Relaxed structures: Sr3Ag2Fe2O5S2

One point defect at a time was put into Sr3Ag2Fe2O5S2: O vacancy (site 2 of 2); Fe vacancy. The perfect cell has 28 atoms. Its lattice was held, and the atoms relaxed.

Sr3Ag2Fe2O5S2 (I4/mmm), spin-polarized, not the ground state, relaxed in r2SCAN:
{"group": "I4/mmm", "cell": {"a": 3.957, "c": 27.663}, "sites": [["Ag", "4d", 0, 0.5, 0.25], ["Fe", "4e", 0, 0, 0.4313], ["O", "2b", 0, 0, 0.5], ["O", "8g", 0, 0.5, 0.0769], ["S", "4e", 0, 0, 0.3156], ["Sr", "2a", 0, 0, 0], ["Sr", "4e", 0, 0, 0.1341]]}

Sr3Ag2Fe2O5S2 (I4/mmm), spin-polarized, not the ground state, relaxed in PBEsol:
{"group": "I4/mmm", "cell": {"a": 3.897, "c": 27.0}, "sites": [["Ag", "4d", 0, 0.5, 0.25], ["Fe", "4e", 0, 0, 0.4306], ["O", "2b", 0, 0, 0.5], ["O", "8g", 0, 0.5, 0.0756], ["S", "4e", 0, 0, 0.3164], ["Sr", "2a", 0, 0, 0], ["Sr", "4e", 0, 0, 0.1342]]}

A neutral O vacancy (site 2 of 2) in Sr3Ag2Fe2O5S2 (I4/mmm), 28-atom cell, spin-polarized, not the ground state, relaxed in r2SCAN:
27
Lattice="-3.9572 3.9572 0 -3.9572 -3.9572 0 1.9786 1.9786 13.8313" pbc="T T T"
O -5.668 1.979 0.027
O -2.247 1.979 0.027
Fe -2.061 -1.979 1.865
Fe -1.896 1.979 1.865
O -3.957 -1.979 2.2
O -5.936 0 2.177
O -1.979 0 2.178
Sr -3.957 -0.051 3.749
Sr 0 0.051 3.749
S -5.914 1.977 5.106
S -2 1.98 5.106
Ag -1.979 0 6.922
Ag -3.957 1.979 6.938
Ag 0 1.979 6.923
Ag -1.979 3.957 6.927
S -3.953 -0.003 8.74
S -0.004 0.003 8.74
Sr -1.978 -1.962 10.117
Sr -1.979 1.962 10.117
O -1.979 3.957 11.579
O -3.957 1.979 11.75
O 0 1.979 11.749
O -1.979 0 11.818
Fe -3.988 0 11.911
Fe -3.926 3.957 11.911
Sr -1.978 -1.975 13.679
Sr -1.979 1.975 13.679

A neutral O vacancy (site 2 of 2) in Sr3Ag2Fe2O5S2 (I4/mmm), 28-atom cell, spin-polarized, not the ground state, relaxed in PBEsol:
27
Lattice="-3.8965 3.8965 0 -3.8965 -3.8965 0 1.9483 1.9483 13.5002" pbc="T T T"
O -5.59 1.949 0.031
O -2.203 1.948 0.031
Fe -2.09 -1.948 1.805
Fe -1.806 1.948 1.805
O -5.845 0 2.021
O -1.948 0 2.022
O -3.897 -1.948 2.34
Sr -3.896 0.008 3.688
Sr -3.897 3.889 3.688
S -5.832 1.947 4.973
S -1.961 1.95 4.973
Ag -1.948 0 6.78
Ag -3.897 1.948 6.762
Ag 0 1.948 6.755
Ag -1.948 3.897 6.783
S -3.894 -0.002 8.566
S -0.003 0.002 8.566
Sr -1.948 -1.937 9.853
Sr -1.949 1.937 9.853
O -1.948 3.897 11.369
O -3.897 1.948 11.46
O 0 1.948 11.459
Fe -3.912 0 11.576
O -1.948 0 11.559
Fe -3.881 3.897 11.576
Sr -5.845 1.919 13.335
Sr -1.948 1.977 13.335

A neutral Fe vacancy in Sr3Ag2Fe2O5S2 (I4/mmm), 28-atom cell, spin-polarized, not the ground state, relaxed in r2SCAN:
27
Lattice="-3.9572 3.9572 0 -3.9572 -3.9572 0 1.9786 1.9786 13.8313" pbc="T T T"
O -1.979 1.979 0.012
O -1.979 -1.979 0.114
Fe -1.979 -1.979 1.845
Fe -1.979 1.979 1.905
O -4.014 -1.979 2.11
O -5.936 -0.057 2.11
O -1.979 0.057 2.11
O -3.9 1.979 2.11
Sr -3.957 0 3.712
Sr 0 0 3.712
S -1.979 -1.979 5.002
S -1.979 1.979 5.057
Ag -1.976 -0.003 6.915
Ag -3.96 1.981 6.915
Ag 0.003 1.976 6.915
Ag -1.981 3.96 6.915
S -3.957 0 8.684
S 0 0 8.694
Sr -1.979 -1.979 10.241
Sr -1.979 1.979 10.241
O -2.181 0 11.793
O -3.957 1.776 11.793
O 0 2.181 11.793
O -1.776 3.957 11.793
Fe -3.957 0 12.036
Sr -1.979 -1.979 13.602
Sr -1.979 1.979 13.602

A neutral Fe vacancy in Sr3Ag2Fe2O5S2 (I4/mmm), 28-atom cell, spin-polarized, not the ground state, relaxed in PBEsol:
27
Lattice="-3.8965 3.8965 0 -3.8965 -3.8965 0 1.9483 1.9483 13.5002" pbc="T T T"
O -1.948 1.948 0.047
O -1.948 -1.948 0.166
Fe -1.948 -1.948 1.848
Fe -1.948 1.948 1.898
O -3.886 -1.948 2.06
O -5.845 0.011 2.06
O -1.948 -0.011 2.06
O -3.907 1.948 2.06
Sr -3.897 0 3.641
Sr 0 0 3.64
S -1.948 -1.948 4.872
S -1.948 1.948 4.867
Ag -3.897 -1.949 6.725
Ag -5.845 0 6.725
Ag -1.948 0 6.725
Ag -3.896 1.949 6.725
S -3.897 0 8.458
S 0 0 8.452
Sr -1.948 -1.948 9.98
Sr -1.948 1.948 9.981
O -2.114 0 11.51
O -3.897 1.782 11.51
O 0 2.114 11.51
O -1.782 3.897 11.51
Fe -3.897 0 11.736
Sr -1.948 -1.948 13.304
Sr -1.948 1.948 13.304
